Hexagonal Cd3Y3RhCuZn from first principles

Cd3Y3RhCuZn was built from Mg3Y3RhCuZn (P-6) by rearranging the Zn and Rh atoms into a pattern of space group P-62c, then replacing Mg by Cd.

The geometry is from r2SCAN (VASP, 500 eV cutoff) under symmetry constraints. Values from PBEsol (VASP) and the machine-learned potential MACE-MPA-0 follow a separate relaxation.

Computing times, on virtual CPUs of a shared Intel Xeon server
Method | k-points | One run
r2SCAN (VASP) | 5×5×4 | 3.7 min on 16 CPUs
PBEsol (VASP) | 5×5×4 | 2.5 min on 8 CPUs
MACE-MPA-0 | n/a | under 1 s on 1 CPU
One run is the wall time to compute the 18-atom cell from scratch, at fixed geometry with those k-points, plus any analysis of its bands, orbitals and charges, which differs between methods.

The density of states is a broadened average over interpolated bands, and can be 20% or more from the value at the Fermi level itself.

data_Cd3Y3RhCuZn
_symmetry_space_group_name_H-M 'P-62c'
_symmetry_Int_Tables_number 190
_cell_length_a 7.481
_cell_length_b 7.481
_cell_length_c 7.828
_cell_angle_alpha 90
_cell_angle_beta 90
_cell_angle_gamma 120
loop_
_atom_site_label
_atom_site_fract_x
_atom_site_fract_y
_atom_site_fract_z
Cd1 0.0001 0.2462 0.25
Cu1 0 0 0
Zn1 0.3333 0.6667 0.25
Rh1 0.6667 0.3333 0.25
Y1 0 0.5875 0

Property | Method and value
Formation energy (eV/atom) | r2SCAN gives −0.480, PBEsol gives −0.445, MACE-MPA-0 gives −0.451
Volume per atom (Å³) | r2SCAN gives 21.08, PBEsol gives 20.40, MACE-MPA-0 gives 21.57
Bulk modulus (GPa) | MACE-MPA-0 gives 71
Density of states within 0.4 eV of E_F (states/eV per atom) | r2SCAN gives 0.61, PBEsol gives 0.64

It has no band gap in r2SCAN.

At 0 K, MACE-MPA-0 finds no imaginary vibration at the zone centre.